Relaxed structures: GdRu4Ga8

Biaxial strain was applied to GdRu4Ga8 in the (001) plane. Positive strain is tensile. Indices refer to the conventional cell of the ordered crystal (I4/mmm). The atoms and the rest of the lattice relaxed, so that the only stress is the imposed one.

GdRu4Ga8 (I4/mmm), -1.5% biaxial strain in the (001) plane, spin-polarized, relaxed in PBEsol (VASP):
{"group": "I4/mmm", "cell": {"a": 8.416, "c": 5.609}, "sites": [["Ga", "8i", 0, 0.342, 0], ["Ga", "8j", 0, 0.2252, 0.5], ["Gd", "2a", 0, 0, 0], ["Ru", "8f", 0.25, 0.25, 0.25]]}

GdRu4Ga8 (I4/mmm), +1.5% biaxial strain in the (001) plane, spin-polarized, relaxed in PBEsol (VASP):
{"group": "I4/mmm", "cell": {"a": 8.672, "c": 5.439}, "sites": [["Ga", "8i", 0, 0.3429, 0], ["Ga", "8j", 0, 0.2234, 0.5], ["Gd", "2a", 0, 0, 0], ["Ru", "8f", 0.25, 0.25, 0.25]]}

GdRu4Ga8 (I4/mmm), +3% biaxial strain in the (001) plane, spin-polarized, relaxed in PBEsol (VASP):
{"group": "I4/mmm", "cell": {"a": 8.8, "c": 5.326}, "sites": [["Ga", "8i", 0, 0.3443, 0], ["Ga", "8j", 0, 0.2193, 0.5], ["Gd", "2a", 0, 0, 0], ["Ru", "8f", 0.25, 0.25, 0.25]]}

GdRu4Ga8 (I4/mmm), +3% biaxial strain in the (001) plane, other dimensions held, spin-polarized, relaxed in PBEsol (VASP):
{"group": "I4/mmm", "cell": {"a": 8.8, "c": 5.53}, "sites": [["Ga", "8i", 0, 0.3409, 0], ["Ga", "8j", 0, 0.2272, 0.5], ["Gd", "2a", 0, 0, 0], ["Ru", "8f", 0.25, 0.25, 0.25]]}
